Relaxed structures: ZnGeO3

In ZnGeO3, one Zn atom in 8 was replaced by Sc, Zr or Hf. All runs used one cell of 40 atoms, in which the atoms and the lattice relaxed.

Sc substituting for Zn in ZnGeO3 (R-3), 1 in 8, relaxed in r2SCAN (VASP):
{"group": "R3", "cell": {"a": 10.03, "c": 14.008}, "sites": [["Ge", "3a", 0, 0, 0.3512], ["Ge", "3a", 0, 0, 0.6576], ["Ge", "9b", 0.0004, 0.5013, 0.6556], ["Ge", "9b", 0.0009, 0.5003, 0.3416], ["O", "9b", 0.0059, 0.1841, 0.0746], ["O", "9b", 0.0077, 0.6892, 0.0745], ["O", "9b", 0.0145, 0.16, 0.742], ["O", "9b", 0.0208, 0.3487, 0.5909], ["O", "9b", 0.0241, 0.8503, 0.5898], ["O", "9b", 0.1519, 0.6743, 0.589], ["O", "9b", 0.1569, 0.1458, 0.2573], ["O", "9b", 0.177, 0.0231, 0.4105], ["Sc", "3a", 0, 0, 0.1431], ["Zn", "3a", 0, 0, 0.8682], ["Zn", "9b", 0.1662, 0.8299, 0.4644], ["Zn", "9b", 0.1699, 0.3415, 0.2031]]}

Sc substituting for Zn in ZnGeO3 (R-3), 1 in 8, relaxed in PBEsol (Quantum ESPRESSO):
{"group": "R3", "cell": {"a": 10.04, "c": 13.966}, "sites": [["Ge", "3a", 0, 0, 0.3512], ["Ge", "3a", 0, 0, 0.6574], ["Ge", "9b", 0.0004, 0.5013, 0.6554], ["Ge", "9b", 0.0007, 0.5004, 0.3419], ["O", "9b", 0.0059, 0.1833, 0.0752], ["O", "9b", 0.0083, 0.6893, 0.0752], ["O", "9b", 0.0146, 0.1597, 0.7428], ["O", "9b", 0.0211, 0.3485, 0.5903], ["O", "9b", 0.0242, 0.8501, 0.5892], ["O", "9b", 0.152, 0.6746, 0.5883], ["O", "9b", 0.1563, 0.1454, 0.2565], ["O", "9b", 0.1773, 0.0231, 0.411], ["Sc", "3a", 0, 0, 0.1428], ["Zn", "3a", 0, 0, 0.8682], ["Zn", "9b", 0.1667, 0.8303, 0.464], ["Zn", "9b", 0.1699, 0.3412, 0.2037]]}

Zr substituting for Zn in ZnGeO3 (R-3), 1 in 8, relaxed in r2SCAN (VASP):
{"group": "R3", "cell": {"a": 10.089, "c": 14.078}, "sites": [["Ge", "3a", 0, 0, 0.3797], ["Ge", "3a", 0, 0, 0.659], ["Ge", "9b", 0.0028, 0.5057, 0.6552], ["Ge", "9b", 0.1647, 0.3337, 0.673], ["O", "9b", 0.001, 0.169, 0.0691], ["O", "9b", 0.0033, 0.681, 0.0668], ["O", "9b", 0.0173, 0.1606, 0.7415], ["O", "9b", 0.0182, 0.3498, 0.5942], ["O", "9b", 0.0299, 0.8573, 0.5887], ["O", "9b", 0.1548, 0.6788, 0.5858], ["O", "9b", 0.1615, 0.4586, 0.0893], ["O", "9b", 0.173, 0.6864, 0.9097], ["Zn", "3a", 0, 0, 0.8727], ["Zn", "9b", 0.1702, 0.8276, 0.4635], ["Zn", "9b", 0.1738, 0.8261, 0.2069], ["Zr", "3a", 0, 0, 0.1574]]}

Zr substituting for Zn in ZnGeO3 (R-3), 1 in 8, relaxed in PBEsol (Quantum ESPRESSO):
{"group": "R3", "cell": {"a": 10.104, "c": 14.029}, "sites": [["Ge", "3a", 0, 0, 0.3799], ["Ge", "3a", 0, 0, 0.6588], ["Ge", "9b", 0.0026, 0.5049, 0.6554], ["Ge", "9b", 0.1652, 0.3333, 0.6726], ["O", "9b", 0.0038, 0.6821, 0.0681], ["O", "9b", 0.0175, 0.1605, 0.7417], ["O", "9b", 0.0192, 0.3502, 0.593], ["O", "9b", 0.0291, 0.8564, 0.5878], ["O", "9b", 0.1533, 0.6777, 0.5848], ["O", "9b", 0.1586, 0.4555, 0.0894], ["O", "9b", 0.1666, 0.4991, 0.7357], ["O", "9b", 0.1749, 0.1571, 0.246], ["Zn", "3a", 0, 0, 0.8747], ["Zn", "9b", 0.1702, 0.8279, 0.4618], ["Zn", "9b", 0.1731, 0.8268, 0.2075], ["Zr", "3a", 0, 0, 0.1556]]}

Hf substituting for Zn in ZnGeO3 (R-3), 1 in 8, relaxed in r2SCAN (VASP):
{"group": "R3", "cell": {"a": 10.086, "c": 14.024}, "sites": [["Ge", "3a", 0, 0, 0.3808], ["Ge", "3a", 0, 0, 0.6585], ["Ge", "9b", 0.0022, 0.5051, 0.6549], ["Ge", "9b", 0.1655, 0.3341, 0.6734], ["Hf", "3a", 0, 0, 0.1562], ["O", "9b", 0.004, 0.6809, 0.0669], ["O", "9b", 0.0178, 0.1607, 0.7415], ["O", "9b", 0.0196, 0.3504, 0.594], ["O", "9b", 0.0293, 0.8566, 0.5883], ["O", "9b", 0.1538, 0.6779, 0.5856], ["O", "9b", 0.1592, 0.4562, 0.0888], ["O", "9b", 0.1666, 0.4999, 0.7364], ["O", "9b", 0.1759, 0.686, 0.9101], ["Zn", "3a", 0, 0, 0.8727], ["Zn", "9b", 0.1706, 0.8279, 0.4636], ["Zn", "9b", 0.173, 0.3464, 0.207]]}

Hf substituting for Zn in ZnGeO3 (R-3), 1 in 8, relaxed in PBEsol (Quantum ESPRESSO):
{"group": "R3", "cell": {"a": 10.101, "c": 14.003}, "sites": [["Ge", "3a", 0, 0, 0.3799], ["Ge", "3a", 0, 0, 0.6587], ["Ge", "9b", 0.0023, 0.5049, 0.6551], ["Ge", "9b", 0.1654, 0.3337, 0.673], ["Hf", "3a", 0, 0, 0.1555], ["O", "9b", 0.0041, 0.6819, 0.068], ["O", "9b", 0.0176, 0.1605, 0.7419], ["O", "9b", 0.0195, 0.3504, 0.5931], ["O", "9b", 0.0291, 0.8563, 0.5877], ["O", "9b", 0.1532, 0.6776, 0.5848], ["O", "9b", 0.1585, 0.4555, 0.0892], ["O", "9b", 0.167, 0.0007, 0.0696], ["O", "9b", 0.1741, 0.1567, 0.2454], ["Zn", "3a", 0, 0, 0.8745], ["Zn", "9b", 0.1702, 0.8281, 0.462], ["Zn", "9b", 0.1731, 0.3462, 0.2074]]}
